Monoclinic PbGeSi3 from first principles

This crystal was derived from SnGeSi3 (C2/m; itself made from Si by substitution) by replacing Sn by Pb.

Method
We optimised the atoms and lattice with plane-wave r2SCAN in VASP, keeping the symmetry. We then ran the hybrid HSE06 (VASP) on the result. For comparison we relaxed it with PBEsol (GPAW) and the machine-learned potential MACE-MPA-0.

Computing times, on virtual CPUs of a shared Intel Xeon server
Method | k-points | One run
r2SCAN (VASP) | 8×8×8 | not given
PBEsol (GPAW) | 8×8×8 | 6.3 min on 8 CPUs
revTPSS (VASP) | 8×8×8 | not given
HSE06 (VASP) | 5×5×5 | not given
MACE-MPA-0 | n/a | under 1 s on 1 CPU
One run is the wall time to compute the 10-atom cell from scratch, at fixed geometry with those k-points, plus any analysis of its bands, orbitals and charges, which differs between methods.

Spin-orbit coupling is left out of the properties listed below, though the crystal holds Pb. The density of states is a broadened average over interpolated bands, and can be 20% or more from the value at the Fermi level itself.

Structure
The crystal is monoclinic (C2/m). Its primitive cell in POSCAR format:
PbGeSi3
1.0
0 -4.075 0
-6.6914 2.0375 -0.0267
-1.8594 2.0375 -8.7769
Si Ge Pb
6 2 2
Direct
0.2184 0.727 0.7098
0.0091 0.1307 0.8875
0.7976 0.5295 0.0656
0.2024 0.4705 0.9344
0.9909 0.8693 0.1125
0.7816 0.273 0.2902
0.4105 0.0657 0.7553
0.5895 0.9343 0.2447
0.6173 0.7027 0.5318
0.3827 0.2973 0.4682

Stability
At 0 K, MACE-MPA-0 finds no imaginary vibration in a supercell of 80 atoms. In r2SCAN it is unstable against its elements.

Properties
Property | Method and value
Band gap (eV) | r2SCAN gives 0.10, HSE06 gives 0.42, PBEsol gives 0.00
Formation energy (eV/atom) | r2SCAN gives 0.184, PBEsol gives 0.188, MACE-MPA-0 gives 0.184
Volume per atom (Å³) | r2SCAN gives 23.91, PBEsol gives 23.82, MACE-MPA-0 gives 24.45
Bulk modulus (GPa) | MACE-MPA-0 gives 61
Density of states at E_F (states/eV per atom) | PBEsol gives 0.06